Relaxed structures: Cd2Zn2S3Te

In Cd2Zn2S3Te, every Zn atom was replaced by Be, Mg or Hg. Each began in the structure of Cd2Zn2S3Te, and the atoms and the lattice relaxed within its symmetry.

Cd2Zn2S3Te (P3m1), relaxed in PBE (VASP):
{"group": "P3m1", "cell": {"a": 4.118, "c": 13.758}, "sites": [["Cd", "1a", 0, 0, 0.724], ["Cd", "1b", "1/3", "2/3", 0.0324], ["S", "1b", "1/3", "2/3", 0.2166], ["S", "1b", "1/3", "2/3", 0.6568], ["S", "1c", "2/3", "1/3", 0.4377], ["Te", "1a", 0, 0, 0.93], ["Zn", "1b", "1/3", "2/3", 0.486], ["Zn", "1c", "2/3", "1/3", 0.2665]]}

Cd2Zn2S3Te (P3m1), relaxed in LDA (GPAW):
{"group": "P3m1", "cell": {"a": 3.982, "c": 13.355}, "sites": [["Cd", "1a", 0, 0, 0.7248], ["Cd", "1b", "1/3", "2/3", 0.033], ["S", "1b", "1/3", "2/3", 0.2167], ["S", "1b", "1/3", "2/3", 0.6567], ["S", "1c", "2/3", "1/3", 0.4378], ["Te", "1a", 0, 0, 0.9295], ["Zn", "1b", "1/3", "2/3", 0.4857], ["Zn", "1c", "2/3", "1/3", 0.2658]]}

Cd2Zn2S3Te (P3m1), relaxed in PBE+D3 (CP2K):
{"group": "P3m1", "cell": {"a": 4.071, "c": 13.686}, "sites": [["Cd", "1a", 0, 0, 0.7236], ["Cd", "1b", "1/3", "2/3", 0.0336], ["S", "1b", "1/3", "2/3", 0.2176], ["S", "1b", "1/3", "2/3", 0.6555], ["S", "1c", "2/3", "1/3", 0.438], ["Te", "1a", 0, 0, 0.9287], ["Zn", "1b", "1/3", "2/3", 0.4859], ["Zn", "1c", "2/3", "1/3", 0.2671]]}

Cd2Be2S3Te (P3m1), relaxed in LDA (GPAW):
{"group": "P3m1", "cell": {"a": 3.809, "c": 13.024}, "sites": [["Be", "1b", "1/3", "2/3", 0.4805], ["Be", "1c", "2/3", "1/3", 0.2769], ["Cd", "1a", 0, 0, 0.7193], ["Cd", "1b", "1/3", "2/3", 0.0437], ["S", "1b", "1/3", "2/3", 0.2307], ["S", "1b", "1/3", "2/3", 0.6372], ["S", "1c", "2/3", "1/3", 0.4355], ["Te", "1a", 0, 0, 0.9262]]}

Cd2Mg2S3Te (P3m1), relaxed in PBE (VASP):
{"group": "P3m1", "cell": {"a": 4.238, "c": 13.777}, "sites": [["Cd", "1a", 0, 0, 0.7256], ["Cd", "1b", "1/3", "2/3", 0.0269], ["Mg", "1b", "1/3", "2/3", 0.4862], ["Mg", "1c", "2/3", "1/3", 0.261], ["S", "1b", "1/3", "2/3", 0.2128], ["S", "1b", "1/3", "2/3", 0.6654], ["S", "1c", "2/3", "1/3", 0.4391], ["Te", "1a", 0, 0, 0.933]]}

Cd2Mg2S3Te (P3m1), relaxed in LDA (GPAW):
{"group": "P3m1", "cell": {"a": 4.138, "c": 13.362}, "sites": [["Cd", "1a", 0, 0, 0.7264], ["Cd", "1b", "1/3", "2/3", 0.0253], ["Mg", "1b", "1/3", "2/3", 0.487], ["Mg", "1c", "2/3", "1/3", 0.2589], ["S", "1b", "1/3", "2/3", 0.2109], ["S", "1b", "1/3", "2/3", 0.6686], ["S", "1c", "2/3", "1/3", 0.4398], ["Te", "1a", 0, 0, 0.933]]}

Cd2Hg2S3Te (P3m1), relaxed in PBE (VASP):
{"group": "P3m1", "cell": {"a": 4.336, "c": 14.225}, "sites": [["Cd", "1a", 0, 0, 0.7317], ["Cd", "1b", "1/3", "2/3", 0.0195], ["Hg", "1b", "1/3", "2/3", 0.4947], ["Hg", "1c", "2/3", "1/3", 0.2551], ["S", "1b", "1/3", "2/3", 0.1988], ["S", "1b", "1/3", "2/3", 0.6784], ["S", "1c", "2/3", "1/3", 0.4384], ["Te", "1a", 0, 0, 0.9333]]}

Cd2Hg2S3Te (P3m1), relaxed in LDA (GPAW):
{"group": "P3m1", "cell": {"a": 4.198, "c": 13.771}, "sites": [["Cd", "1a", 0, 0, 0.732], ["Cd", "1b", "1/3", "2/3", 0.0194], ["Hg", "1b", "1/3", "2/3", 0.4948], ["Hg", "1c", "2/3", "1/3", 0.2545], ["S", "1b", "1/3", "2/3", 0.1986], ["S", "1b", "1/3", "2/3", 0.6792], ["S", "1c", "2/3", "1/3", 0.4386], ["Te", "1a", 0, 0, 0.9331]]}

Cd2Hg2S3Te (P3m1), relaxed in PBE+D3 (CP2K):
{"group": "P3m1", "cell": {"a": 4.293, "c": 14.072}, "sites": [["Cd", "1a", 0, 0, 0.7304], ["Cd", "1b", "1/3", "2/3", 0.0209], ["Hg", "1b", "1/3", "2/3", 0.4936], ["Hg", "1c", "2/3", "1/3", 0.2554], ["S", "1b", "1/3", "2/3", 0.2005], ["S", "1b", "1/3", "2/3", 0.6776], ["S", "1c", "2/3", "1/3", 0.4388], ["Te", "1a", 0, 0, 0.9327]]}
